Relaxed structures: TiTaSiGe

Shear strain was applied to TiTaSiGe between [001] and [010]. The strain is the decrease of the right angle between them, in hundredths of a radian. Indices refer to the conventional cell of the ordered crystal (Cm). Only the atoms relaxed in the strained cells.

TiTaSiGe (Cm), +1.8% shear strain between [001] and [010], relaxed in PBE (VASP):
4
Lattice="2.2901 -1.7576 3.8276 2.3221 1.799 3.8276 -4.7118 -0.0423 0.001" pbc="T T T"
Ti -0.073 -0.003 0.101
Ge -2.671 -0.021 1.95
Ta -0.148 -0.004 3.725
Si 1.786 0.018 5.709

TiTaSiGe (Cm), +3.6% shear strain between [001] and [010], relaxed in PBE (VASP):
4
Lattice="2.274 -1.7369 3.8276 2.3381 1.8198 3.8276 -4.7118 -0.0847 0.001" pbc="T T T"
Ti -0.074 -0.005 0.1
Ge -2.671 -0.042 1.95
Ta -0.148 -0.008 3.726
Si 1.788 0.035 5.709

TiTaSiGe (Cm), +5.4% shear strain between [001] and [010], relaxed in PBE (VASP):
4
Lattice="2.258 -1.7161 3.8276 2.3542 1.8405 3.8276 -4.7118 -0.127 0.001" pbc="T T T"
Ti -0.077 -0.008 0.098
Ge -2.673 -0.063 1.95
Ta -0.15 -0.012 3.728
Si 1.794 0.053 5.709
